Computed properties of AuInSn (Amm2)

The starting structure is that of AuIn2 (Fm-3m), with 1/2 of the In replaced by Sn in one ordered arrangement.

r2SCAN: meta-GGA DFT (VASP), gave the structure
PBEsol: plane-wave DFT (GPAW), relaxed for itself
PET-OMAD-S: machine-learned potential, relaxed for itself
LDA: plane-wave DFT (VASP), at the r2SCAN geometry

Computing times, on virtual CPUs of a shared AMD EPYC server
Method | k-points | One run
r2SCAN (VASP) | 7×4×4 | not given
r2SCAN (GPAW) | 7×4×4 | 21 min on 8 CPUs
PBEsol (GPAW) | 7×4×4 | 3.1 min on 8 CPUs
LDA (VASP) | 7×4×4 | not given
PET-OMAD-S | n/a | under 1 s on 1 CPU
One run is the wall time to compute the 12-atom cell from scratch, at fixed geometry with those k-points, plus any analysis of its bands, orbitals and charges, which differs between methods.

The density of states is a broadened average over interpolated bands, and can be 20% or more from the value at the Fermi level itself. The k-mesh alone can make changes of about 3% in the density of states, so its trend here is hardly resolved.

Orthorhombic, Amm2 (No. 38), with a = 4.717 Å, b = 9.285 Å, c = 13.393 Å
In 2a (0, 0, 0.3753), 2a (0, 0, 0.1250), 4e (1/2, 0.246, 0.3737)
Sn 4e (1/2, 0.246, 0.1261), 2a (0, 0, 0.8776), 2a (0, 0, 0.6224)
Au 4d (0, 0.249, 0.2513), 2b (1/2, 0, 0.9985), 2b (1/2, 0, 0.4991)

At 0 K, PET-OMAD-S finds no imaginary vibration in a supercell of 24 atoms.

Formation energy (eV/atom): r2SCAN gives −0.189, PBEsol gives −0.225, PET-OMAD-S gives −0.202
Volume per atom (Å³): r2SCAN gives 24.44, PBEsol gives 23.90, PET-OMAD-S gives 24.00
Bulk modulus (GPa): PET-OMAD-S gives 68
Density of states within 0.4 eV of E_F (states/eV per atom): r2SCAN gives 0.35, PBEsol gives 0.37, LDA gives 0.39

It has no band gap in r2SCAN.